Relaxed structures: KClF2

Films of KClF2 with (11-20) faces were cut to different thicknesses. Each has the bulk's composition, and bare surfaces. Indices refer to the conventional cell of the ordered crystal (R-3m). The in-plane lattice was held at the bulk's, and all atoms relaxed.

KClF2 (R-3m), relaxed in HSE06 (our DFT code):
{"group": "R-3m", "cell": {"a": 4.338, "c": 17.34}, "sites": [["Cl", "3b", 0, 0, 0.5], ["F", "6c", 0, 0, 0.3934], ["K", "3a", 0, 0, 0]]}

KClF2 (R-3m), relaxed in LDA (CP2K):
{"group": "R-3m", "cell": {"a": 4.188, "c": 16.559}, "sites": [["Cl", "3b", 0, 0, 0.5], ["F", "6c", 0, 0, 0.388], ["K", "3a", 0, 0, 0]]}

The (11-20) surface of KClF2 (R-3m), 6.5 Å film, relaxed in HSE06 (our DFT code):
12
Lattice="6.3004 0.0341 0 -3.025 6.8791 0 0 0 17.3225" pbc="T T F"
Cl 3.15 0.017 6.569
F 4.764 0.912 6.582
K -1.513 3.44 6.593
F -1.489 6.001 6.582
K 0 0 8.661
F -0.057 2.732 8.661
Cl 1.638 3.457 8.661
F 3.332 4.181 8.661
F 4.764 0.912 10.74
K -1.513 3.44 10.729
F -1.489 6.001 10.74
Cl 3.15 0.017 10.754

The (11-20) surface of KClF2 (R-3m), 6.5 Å film, relaxed in PBEsol (our DFT code):
12
Lattice="6.1994 -0.0001 0 -3.0138 6.8536 0 0 0 17.3225" pbc="T T F"
Cl 3.1 0 6.572
F 4.742 0.888 6.583
K -1.507 3.427 6.596
F -1.556 5.966 6.583
K 0 0 8.661
F -0.12 2.696 8.661
Cl 1.593 3.427 8.661
F 3.306 4.157 8.661
F 4.742 0.888 10.74
K -1.507 3.427 10.727
F -1.556 5.966 10.74
Cl 3.1 0 10.75

The (11-20) surface of KClF2 (R-3m), 6.5 Å film, relaxed in r2SCAN (our DFT code):
12
Lattice="6.141 -0.0351 0 -3.0241 6.8769 0 0 0 17.3225" pbc="T T F"
Cl 3.071 -0.018 6.558
F 4.727 0.853 6.566
K -1.512 3.438 6.569
F -1.61 5.988 6.566
K 0 0 8.661
F -0.161 2.694 8.661
Cl 1.558 3.421 8.661
F 3.278 4.147 8.661
Cl 3.071 -0.018 10.764
F 4.727 0.853 10.757
K -1.512 3.438 10.754
F -1.61 5.988 10.757

The (11-20) surface of KClF2 (R-3m), 6.5 Å film, relaxed in r2SCAN+D3(BJ)-ATM (our DFT code):
12
Lattice="6.1171 -0.0304 0 -3.0073 6.8387 0 0 0 17.3225" pbc="T T F"
Cl 3.059 -0.015 6.559
F 4.72 0.844 6.563
K -1.504 3.419 6.564
F -1.611 5.965 6.563
K 0 0 8.661
F -0.166 2.684 8.661
Cl 1.555 3.404 8.661
F 3.276 4.124 8.661
Cl 3.059 -0.015 10.764
F 4.72 0.844 10.759
K -1.504 3.419 10.759
F -1.611 5.965 10.759

The (11-20) surface of KClF2 (R-3m), 6.5 Å film, relaxed in LDA (CP2K):
12
Lattice="6.0092 -0.0033 0 -2.9248 6.6512 0 0 0 17.3225" pbc="T T F"
Cl 3.005 -0.002 6.64
F 4.652 0.844 6.641
K -1.462 3.326 6.615
F -1.567 5.804 6.641
K 0 0 8.661
F -0.16 2.605 8.661
Cl 1.542 3.324 8.661
F 3.245 4.043 8.661
Cl 3.005 -0.002 10.683
F 4.652 0.844 10.682
K -1.462 3.326 10.708
F -1.567 5.804 10.682

The (11-20) surface of KClF2 (R-3m), 8.6 Å film, relaxed in HSE06 (our DFT code):
16
Lattice="6.3004 0.0341 0 -3.025 6.8791 0 0 0 19.4838" pbc="T T F"
Cl 3.15 0.017 6.501
F 4.758 0.924 6.514
F -1.483 5.989 6.514
K -1.513 3.44 6.705
K 0 0 8.505
Cl 1.638 3.457 8.748
F -0.052 2.712 8.751
F 3.328 4.201 8.751
Cl 3.15 0.017 10.736
F 4.84 0.762 10.733
F -1.565 6.152 10.733
K -1.513 3.44 10.979
K 0 0 12.779
F 0.03 2.55 12.97
Cl 1.638 3.457 12.983
F 3.246 4.364 12.97

The (11-20) surface of KClF2 (R-3m), 8.6 Å film, relaxed in PBEsol (our DFT code):
16
Lattice="6.1994 -0.0001 0 -3.0138 6.8536 0 0 0 19.4838" pbc="T T F"
Cl 3.1 0 6.501
F 4.734 0.902 6.51
F -1.548 5.951 6.51
K -1.507 3.427 6.717
K 0 0 8.505
F -0.115 2.674 8.762
Cl 1.593 3.427 8.759
F 3.3 4.18 8.762
Cl 3.1 0 10.725
F 4.807 0.753 10.721
F -1.622 6.101 10.721
K -1.507 3.427 10.979
K 0 0 12.766
F -0.041 2.525 12.974
Cl 1.593 3.427 12.983
F 3.227 4.329 12.974

The (11-20) surface of KClF2 (R-3m), 8.6 Å film, relaxed in r2SCAN (our DFT code):
16
Lattice="6.141 -0.0351 0 -3.0241 6.8769 0 0 0 19.4838" pbc="T T F"
Cl 3.071 -0.018 6.485
F 4.72 0.866 6.491
F -1.603 5.975 6.491
K -1.512 3.438 6.674
K 0 0 8.518
Cl 1.558 3.421 8.748
F -0.156 2.673 8.751
F 3.273 4.169 8.751
Cl 3.071 -0.018 10.736
F 4.785 0.731 10.733
F -1.668 6.111 10.733
K -1.512 3.438 10.966
K 0 0 12.81
F -0.091 2.537 12.993
Cl 1.558 3.421 12.999
F 3.208 4.305 12.993

The (11-20) surface of KClF2 (R-3m), 8.6 Å film, relaxed in r2SCAN+D3(BJ)-ATM (our DFT code):
16
Lattice="6.1171 -0.0304 0 -3.0073 6.8387 0 0 0 19.4838" pbc="T T F"
Cl 3.059 -0.015 6.492
F 4.713 0.857 6.495
F -1.603 5.951 6.495
K -1.504 3.419 6.672
K 0 0 8.528
F -0.16 2.661 8.752
Cl 1.555 3.404 8.75
F 3.27 4.148 8.752
Cl 3.059 -0.015 10.733
F 4.774 0.728 10.732
F -1.664 6.08 10.732
K -1.504 3.419 10.956
K 0 0 12.812
F -0.1 2.532 12.989
Cl 1.555 3.404 12.992
F 3.209 4.276 12.989

The (11-20) surface of KClF2 (R-3m), 8.6 Å film, relaxed in LDA (CP2K):
16
Lattice="6.0092 -0.0033 0 -2.9248 6.6512 0 0 0 19.4838" pbc="T T F"
Cl 3.005 -0.002 6.594
F 4.645 0.856 6.594
F -1.561 5.792 6.594
K -1.462 3.326 6.758
K 0 0 8.563
F -0.155 2.582 8.791
Cl 1.542 3.324 8.794
F 3.239 4.066 8.791
Cl 3.005 -0.002 10.69
F 4.702 0.74 10.692
F -1.618 5.908 10.692
K -1.462 3.326 10.92
K 0 0 12.725
F -0.099 2.466 12.89
Cl 1.542 3.324 12.889
F 3.183 4.182 12.89

The (11-20) surface of KClF2 (R-3m), 10.8 Å film, relaxed in HSE06 (our DFT code):
20
Lattice="6.3004 0.0341 0 -3.025 6.8791 0 0 0 21.645" pbc="T T F"
Cl 3.15 0.017 6.54
F 4.764 0.914 6.554
K -1.513 3.44 6.627
F -1.488 5.999 6.554
K 0 0 8.587
F -0.052 2.715 8.676
Cl 1.638 3.457 8.675
F 3.328 4.198 8.676
Cl 3.15 0.017 10.823
F 4.847 0.755 10.823
K -1.513 3.44 10.823
F -1.572 6.158 10.823
F -0.052 2.715 12.969
Cl 1.638 3.457 12.97
F 3.328 4.198 12.969
K 0 0 13.058
K -1.513 3.44 15.018
Cl 3.15 0.017 15.105
F 4.764 0.914 15.091
F -1.488 5.999 15.091

The (11-20) surface of KClF2 (R-3m), 10.8 Å film, relaxed in PBEsol (our DFT code):
20
Lattice="6.1994 -0.0001 0 -3.0138 6.8536 0 0 0 21.645" pbc="T T F"
Cl 3.1 0 6.547
F 4.74 0.89 6.556
K -1.507 3.427 6.638
F -1.554 5.963 6.556
K 0 0 8.595
F -0.114 2.676 8.685
Cl 1.593 3.427 8.683
F 3.3 4.177 8.685
Cl 3.1 0 10.823
F 4.816 0.744 10.823
K -1.507 3.427 10.823
F -1.631 6.11 10.823
F -0.114 2.676 12.96
Cl 1.593 3.427 12.962
F 3.3 4.177 12.96
K 0 0 13.05
K -1.507 3.427 15.007
Cl 3.1 0 15.098
F 4.74 0.89 15.089
F -1.554 5.963 15.089

The (11-20) surface of KClF2 (R-3m), 10.8 Å film, relaxed in r2SCAN (our DFT code):
20
Lattice="6.141 -0.0351 0 -3.0241 6.8769 0 0 0 21.645" pbc="T T F"
Cl 3.071 -0.018 6.525
F 4.726 0.856 6.531
F -1.609 5.986 6.531
K -1.512 3.438 6.598
K 0 0 8.595
F -0.155 2.672 8.674
Cl 1.558 3.421 8.674
F 3.272 4.17 8.674
Cl 3.071 -0.018 10.823
F 4.792 0.726 10.823
K -1.512 3.438 10.823
F -1.675 6.116 10.823
F -0.155 2.672 12.971
Cl 1.558 3.421 12.971
F 3.272 4.17 12.971
K 0 0 13.05
K -1.512 3.438 15.047
Cl 3.071 -0.018 15.12
F 4.726 0.856 15.114
F -1.609 5.986 15.114

The (11-20) surface of KClF2 (R-3m), 10.8 Å film, relaxed in r2SCAN+D3(BJ)-ATM (our DFT code):
20
Lattice="6.1171 -0.0304 0 -3.0073 6.8387 0 0 0 21.645" pbc="T T F"
Cl 3.059 -0.015 6.537
F 4.718 0.846 6.54
F -1.609 5.962 6.54
K -1.504 3.419 6.602
K 0 0 8.608
F -0.158 2.659 8.681
Cl 1.555 3.404 8.682
F 3.268 4.149 8.681
Cl 3.059 -0.015 10.823
F 4.779 0.726 10.823
K -1.504 3.419 10.823
F -1.669 6.083 10.823
K 0 0 13.037
F -0.158 2.659 12.964
Cl 1.555 3.404 12.963
F 3.268 4.149 12.964
K -1.504 3.419 15.043
Cl 3.059 -0.015 15.109
F 4.718 0.846 15.105
F -1.609 5.962 15.105

The (11-20) surface of KClF2 (R-3m), 10.8 Å film, relaxed in LDA (CP2K):
20
Lattice="6.0092 -0.0033 0 -2.9248 6.6512 0 0 0 21.645" pbc="T T F"
Cl 3.005 -0.002 6.675
F 4.652 0.844 6.676
K -1.462 3.326 6.711
F -1.567 5.804 6.676
K 0 0 8.677
F -0.155 2.584 8.741
Cl 1.542 3.324 8.745
F 3.239 4.064 8.741
Cl 3.005 -0.002 10.823
F 4.709 0.737 10.823
K -1.462 3.326 10.823
F -1.624 5.911 10.823
F -0.155 2.584 12.904
Cl 1.542 3.324 12.9
F 3.239 4.064 12.904
K 0 0 12.968
K -1.462 3.326 14.934
Cl 3.005 -0.002 14.97
F 4.652 0.844 14.97
F -1.567 5.804 14.97

The (11-20) surface of KClF2 (R-3m), 13.0 Å film, relaxed in HSE06 (our DFT code):
24
Lattice="6.3004 0.0341 0 -3.025 6.8791 0 0 0 23.8063" pbc="T T F"
Cl 3.15 0.017 6.513
F 4.761 0.919 6.527
F -1.486 5.994 6.527
K -1.513 3.44 6.661
K 0 0 8.54
F -0.053 2.716 8.711
Cl 1.638 3.457 8.71
F 3.329 4.198 8.711
Cl 3.15 0.017 10.767
F 4.843 0.763 10.766
F -1.568 6.151 10.766
K -1.513 3.44 10.892
K 0 0 12.914
F -0.055 2.711 13.04
Cl 1.638 3.457 13.039
F 3.331 4.202 13.04
Cl 3.15 0.017 15.097
F 4.841 0.758 15.095
F -1.566 6.155 15.095
K -1.513 3.44 15.266
K 0 0 17.146
F 0.027 2.555 17.279
Cl 1.638 3.457 17.293
F 3.249 4.359 17.279

The (11-20) surface of KClF2 (R-3m), 13.0 Å film, relaxed in PBEsol (our DFT code):
24
Lattice="6.1994 -0.0001 0 -3.0138 6.8536 0 0 0 23.8063" pbc="T T F"
Cl 3.1 0 6.524
F 4.737 0.896 6.533
F -1.551 5.957 6.533
K -1.507 3.427 6.679
K 0 0 8.55
F -0.115 2.677 8.728
Cl 1.593 3.427 8.725
F 3.301 4.176 8.728
Cl 3.1 0 10.767
F 4.81 0.753 10.765
F -1.625 6.1 10.765
K -1.507 3.427 10.899
K 0 0 12.907
F -0.118 2.674 13.041
Cl 1.593 3.427 13.039
F 3.304 4.18 13.041
Cl 3.1 0 15.081
F 4.808 0.75 15.079
F -1.622 6.104 15.079
K -1.507 3.427 15.256
K 0 0 17.127
F -0.044 2.531 17.274
Cl 1.593 3.427 17.282
F 3.23 4.323 17.274

The (11-20) surface of KClF2 (R-3m), 13.0 Å film, relaxed in r2SCAN (our DFT code):
24
Lattice="6.141 -0.0351 0 -3.0241 6.8769 0 0 0 23.8063" pbc="T T F"
Cl 3.071 -0.018 6.498
F 4.723 0.861 6.504
F -1.606 5.981 6.504
K -1.512 3.438 6.631
K 0 0 8.55
F -0.156 2.675 8.71
Cl 1.558 3.421 8.709
F 3.273 4.167 8.71
Cl 3.071 -0.018 10.765
F 4.786 0.736 10.764
F -1.669 6.105 10.764
K -1.512 3.438 10.888
K 0 0 12.918
F -0.157 2.667 13.043
Cl 1.558 3.421 13.041
F 3.274 4.175 13.043
Cl 3.071 -0.018 15.097
F 4.785 0.729 15.096
F -1.668 6.113 15.096
K -1.512 3.438 15.256
K 0 0 17.175
F -0.094 2.543 17.302
Cl 1.558 3.421 17.308
F 3.211 4.299 17.302

The (11-20) surface of KClF2 (R-3m), 13.0 Å film, relaxed in r2SCAN+D3(BJ)-ATM (our DFT code):
24
Lattice="6.1171 -0.0304 0 -3.0073 6.8387 0 0 0 23.8063" pbc="T T F"
Cl 3.059 -0.015 6.516
F 4.716 0.851 6.519
F -1.606 5.957 6.519
K -1.504 3.419 6.642
K 0 0 8.57
F -0.16 2.662 8.723
Cl 1.555 3.404 8.723
F 3.27 4.146 8.723
Cl 3.059 -0.015 10.771
F 4.772 0.738 10.768
F -1.662 6.071 10.768
K -1.504 3.419 10.893
K 0 0 12.914
F -0.159 2.651 13.038
Cl 1.555 3.404 13.036
F 3.269 4.157 13.038
Cl 3.059 -0.015 15.083
F 4.773 0.727 15.083
F -1.663 6.081 15.083
K -1.504 3.419 15.236
K 0 0 17.164
F -0.102 2.538 17.287
Cl 1.555 3.404 17.29
F 3.212 4.27 17.287

The (11-20) surface of KClF2 (R-3m), 13.0 Å film, relaxed in LDA (CP2K):
24
Lattice="6.0092 -0.0033 0 -2.9248 6.6512 0 0 0 23.8063" pbc="T T F"
Cl 3.005 -0.002 6.69
F 4.649 0.848 6.69
F -1.565 5.8 6.69
K -1.462 3.326 6.767
K 0 0 8.674
F -0.157 2.587 8.799
Cl 1.542 3.324 8.803
F 3.241 4.061 8.799
Cl 3.005 -0.002 10.806
F 4.704 0.743 10.805
F -1.62 5.905 10.805
K -1.462 3.326 10.911
K 0 0 12.896
F -0.157 2.579 13.001
Cl 1.542 3.324 13
F 3.242 4.069 13.001
Cl 3.005 -0.002 15.004
F 4.704 0.735 15.007
F -1.619 5.912 15.007
K -1.462 3.326 15.132
K 0 0 17.039
F -0.103 2.474 17.116
Cl 1.542 3.324 17.116
F 3.187 4.174 17.116
